Relaxed structures: Zr5Ti3N8

One point defect at a time was put into Zr5Ti3N8: Zr-on-Ti antisite (site 2 of 3); Ti vacancy (site 3 of 3); H interstitial. The perfect cell has 32 atoms. Its lattice was held, and the atoms relaxed.

Zr5Ti3N8 (P2/m), relaxed in r2SCAN+D3(BJ)-ATM:
{"group": "P2/m", "cell": {"a": 5.46, "b": 3.152, "c": 10.433, "beta": 99.97}, "sites": [["N", "2m", 0.1317, 0, 0.3749], ["N", "2m", 0.3714, 0, 0.1144], ["N", "2n", 0.1282, 0.5, 0.885], ["N", "2n", 0.3808, 0.5, 0.6217], ["Ti", "1a", 0, 0, 0], ["Ti", "1e", 0.5, 0.5, 0], ["Ti", "1g", 0.5, 0, 0.5], ["Zr", "1f", 0, 0.5, 0.5], ["Zr", "2m", 0.254, 0, 0.7558], ["Zr", "2n", 0.2506, 0.5, 0.2457]]}

A neutral Zr-on-Ti antisite (site 2 of 3) in Zr5Ti3N8 (P2/m), 32-atom cell, relaxed in r2SCAN:
{"group": "C2/m", "cell": {"a": 10.947, "b": 6.319, "c": 10.925, "beta": 109.59}, "sites": [["N", "4i", 0.1218, 0, 0.3759], ["N", "4i", 0.1219, 0.5, 0.3763], ["N", "4i", 0.1281, 0.5, 0.8847], ["N", "4i", 0.1309, 0, 0.8816], ["N", "8j", 0.1199, 0.2499, 0.6203], ["N", "8j", 0.1248, 0.2555, 0.1189], ["Ti", "2b", 0, 0.5, 0], ["Ti", "2c", 0, 0, 0.5], ["Ti", "2d", 0, 0.5, 0.5], ["Ti", "4e", 0.25, 0.25, 0], ["Zr", "2a", 0, 0, 0], ["Zr", "4f", 0.25, 0.25, 0.5], ["Zr", "4i", 0.2486, 0.5, 0.7527], ["Zr", "4i", 0.2496, 0.5, 0.2459], ["Zr", "8j", 0.0021, 0.2515, 0.7514]]}

A neutral Zr-on-Ti antisite (site 2 of 3) in Zr5Ti3N8 (P2/m), 32-atom cell, relaxed in PBEsol:
{"group": "C2/m", "cell": {"a": 10.863, "b": 6.271, "c": 10.851, "beta": 109.57}, "sites": [["N", "4i", 0.1214, 0.5, 0.3766], ["N", "4i", 0.1214, 0, 0.376], ["N", "4i", 0.1285, 0.5, 0.8852], ["N", "4i", 0.1315, 0, 0.8821], ["N", "8j", 0.1194, 0.2502, 0.62], ["N", "8j", 0.125, 0.2561, 0.1185], ["Ti", "2b", 0, 0.5, 0], ["Ti", "2c", 0, 0, 0.5], ["Ti", "2d", 0, 0.5, 0.5], ["Ti", "4e", 0.25, 0.25, 0], ["Zr", "2a", 0, 0, 0], ["Zr", "4f", 0.25, 0.25, 0.5], ["Zr", "4i", 0.2489, 0.5, 0.7525], ["Zr", "4i", 0.2499, 0.5, 0.247], ["Zr", "8j", 0.0021, 0.2514, 0.752]]}

A neutral Zr-on-Ti antisite (site 2 of 3) in Zr5Ti3N8 (P2/m), 32-atom cell, relaxed in r2SCAN+D3(BJ)-ATM:
{"group": "C2/m", "cell": {"a": 10.921, "b": 6.304, "c": 10.906, "beta": 109.58}, "sites": [["N", "4i", 0.1217, 0, 0.3759], ["N", "4i", 0.1218, 0.5, 0.3764], ["N", "4i", 0.1282, 0.5, 0.8849], ["N", "4i", 0.131, 0, 0.8818], ["N", "8j", 0.1198, 0.2499, 0.6202], ["N", "8j", 0.1248, 0.2556, 0.1188], ["Ti", "2b", 0, 0.5, 0], ["Ti", "2c", 0, 0, 0.5], ["Ti", "2d", 0, 0.5, 0.5], ["Ti", "4e", 0.25, 0.25, 0], ["Zr", "2a", 0, 0, 0], ["Zr", "4f", 0.25, 0.25, 0.5], ["Zr", "4i", 0.2487, 0.5, 0.7527], ["Zr", "4i", 0.2496, 0.5, 0.2461], ["Zr", "8j", 0.0021, 0.2515, 0.7515]]}

A neutral Ti vacancy (site 3 of 3) in Zr5Ti3N8 (P2/m), 32-atom cell, relaxed in r2SCAN:
{"group": "C2/m", "cell": {"a": 10.947, "b": 6.319, "c": 10.925, "beta": 109.59}, "sites": [["N", "4i", 0.1255, 0, 0.376], ["N", "4i", 0.1282, 0, 0.8854], ["N", "4i", 0.1283, 0.5, 0.3758], ["N", "4i", 0.1346, 0.5, 0.879], ["N", "8j", 0.1272, 0.2462, 0.6267], ["N", "8j", 0.1273, 0.2374, 0.1207], ["Ti", "2a", 0, 0, 0], ["Ti", "4e", 0.25, 0.25, 0], ["Ti", "4f", 0.25, 0.25, 0.5], ["Zr", "2c", 0, 0, 0.5], ["Zr", "2d", 0, 0.5, 0.5], ["Zr", "4i", 0.2429, 0.5, 0.2385], ["Zr", "4i", 0.2497, 0.5, 0.7454], ["Zr", "8j", 0.0024, 0.2545, 0.7634]]}

A neutral Ti vacancy (site 3 of 3) in Zr5Ti3N8 (P2/m), 32-atom cell, relaxed in PBEsol:
{"group": "C2/m", "cell": {"a": 10.863, "b": 6.271, "c": 10.851, "beta": 109.57}, "sites": [["N", "4i", 0.1265, 0, 0.3767], ["N", "4i", 0.1284, 0, 0.886], ["N", "4i", 0.1289, 0.5, 0.3763], ["N", "4i", 0.1343, 0.5, 0.8803], ["N", "8j", 0.1264, 0.2384, 0.1193], ["N", "8j", 0.1278, 0.2464, 0.6263], ["Ti", "2a", 0, 0, 0], ["Ti", "4e", 0.25, 0.25, 0], ["Ti", "4f", 0.25, 0.25, 0.5], ["Zr", "2c", 0, 0, 0.5], ["Zr", "2d", 0, 0.5, 0.5], ["Zr", "4i", 0.2432, 0.5, 0.2387], ["Zr", "4i", 0.2499, 0.5, 0.7466], ["Zr", "8j", 0.0023, 0.254, 0.7622]]}

A neutral Ti vacancy (site 3 of 3) in Zr5Ti3N8 (P2/m), 32-atom cell, relaxed in r2SCAN+D3(BJ)-ATM:
{"group": "C2/m", "cell": {"a": 10.921, "b": 6.304, "c": 10.906, "beta": 109.58}, "sites": [["N", "4i", 0.1256, 0.5, 0.3761], ["N", "4i", 0.1283, 0.5, 0.8855], ["N", "4i", 0.1285, 0, 0.3759], ["N", "4i", 0.1345, 0, 0.8793], ["N", "8j", 0.1271, 0.2624, 0.1204], ["N", "8j", 0.1273, 0.2538, 0.6266], ["Ti", "2b", 0, 0.5, 0], ["Ti", "4e", 0.25, 0.25, 0], ["Ti", "4f", 0.25, 0.25, 0.5], ["Zr", "2c", 0, 0, 0.5], ["Zr", "2d", 0, 0.5, 0.5], ["Zr", "4i", 0.2429, 0, 0.2384], ["Zr", "4i", 0.2498, 0, 0.7456], ["Zr", "8j", 0.0024, 0.2455, 0.7633]]}

A neutral H interstitial in Zr5Ti3N8 (P2/m), 32-atom cell, relaxed in r2SCAN:
33
Lattice="0 -6.319 0 5.4734 -3.1595 0.0037 -1.8175 3.1595 10.2915" pbc="T T T"
Ti 2.738 -4.739 0.021
Ti -0.003 -3.157 0.019
Ti 2.737 -1.58 0.006
Ti -0.003 -0.002 0.019
N 4.548 -7.899 1.2
N 1.833 -6.331 1.191
N 4.564 -4.739 1.173
N 1.833 -3.147 1.191
Zr 3.648 -6.305 2.517
Zr 0.927 -4.739 2.519
Zr 3.648 -3.173 2.517
Zr 0.913 -1.58 2.528
N 2.7 -4.739 3.907
N 0.045 -3.159 3.87
N 2.709 -1.58 3.868
N 0.045 -0.001 3.87
Zr -0.906 -4.739 5.135
Ti 1.836 -3.141 5.126
Ti 1.836 -0.018 5.126
Zr -0.908 -1.58 5.156
N 1.058 -1.58 6.33
N 3.552 -6.394 6.381
N 0.949 -4.739 6.428
N 3.552 -3.084 6.381
H -0.886 -1.58 7.125
Zr 2.756 -4.739 7.757
Zr 0 -3.134 7.778
Zr 2.725 -1.58 7.771
Zr 0 -0.025 7.778
N 1.821 -3.174 9.1
N 1.821 0.015 9.1
N -0.891 1.58 9.09
N -0.911 -1.58 9.244

A neutral H interstitial in Zr5Ti3N8 (P2/m), 32-atom cell, relaxed in PBEsol:
33
Lattice="0 -6.2708 0 5.4315 -3.1354 0.0034 -1.804 3.1354 10.2236" pbc="T T T"
Ti 2.719 -4.703 0.019
Ti -0.003 -3.132 0.017
Ti 2.716 -1.568 0.008
Ti -0.003 -0.003 0.017
N 4.515 -7.838 1.184
N 1.819 -6.279 1.176
N 4.527 -4.703 1.165
N 1.819 -3.127 1.176
Zr 3.62 -6.26 2.504
Zr 0.918 -4.703 2.502
Zr 3.62 -3.146 2.504
Zr 0.907 -1.568 2.506
N 0.048 -3.134 3.843
N 2.683 -1.568 3.849
N 0.048 -0.002 3.843
N 2.677 -4.703 3.88
Zr -0.9 -4.703 5.102
Ti 1.82 -3.121 5.096
Zr -0.902 -1.568 5.118
Ti 1.82 -0.014 5.096
N 3.525 -6.338 6.343
N 3.525 -3.068 6.343
N 1.042 -1.568 6.295
N 0.947 -4.703 6.376
H -0.883 -1.568 7.07
Zr 2.73 -4.703 7.713
Zr 0.003 -3.118 7.723
Zr 2.707 -1.568 7.721
Zr 0.003 -0.017 7.723
N 1.807 -3.147 9.048
N 1.807 0.011 9.048
N -0.886 1.568 9.04
N -0.901 -1.568 9.171

A neutral H interstitial in Zr5Ti3N8 (P2/m), 32-atom cell, relaxed in r2SCAN+D3(BJ)-ATM:
33
Lattice="0 -6.3037 0 5.4604 -3.1518 0.0036 -1.8133 3.1518 10.2741" pbc="T T T"
Ti 2.732 -4.728 0.021
Ti -0.004 -3.149 0.018
Ti 2.73 -1.576 0.006
Ti -0.004 -0.003 0.018
N 4.537 -7.88 1.196
N 1.829 -6.316 1.187
N 4.553 -4.728 1.17
N 1.829 -3.14 1.187
Zr 3.64 -6.29 2.514
Zr 0.925 -4.728 2.513
Zr 3.64 -3.166 2.514
Zr 0.91 -1.576 2.523
N 2.692 -4.728 3.902
N 0.046 -3.151 3.864
N 2.702 -1.576 3.863
N 0.046 0 3.864
Zr -0.904 -4.728 5.127
Ti 1.831 -3.135 5.117
Zr -0.906 -1.576 5.147
Ti 1.831 -0.017 5.117
N 1.055 -1.576 6.319
N 3.543 -6.378 6.37
N 0.948 -4.728 6.416
N 3.543 -3.078 6.37
H -0.884 -1.576 7.113
Zr 2.75 -4.728 7.745
Zr 0 -3.127 7.764
Zr 2.719 -1.576 7.759
Zr 0 -0.025 7.764
N 1.817 -3.167 9.086
N 1.817 0.015 9.086
N -0.889 1.576 9.076
N -0.909 -1.576 9.228
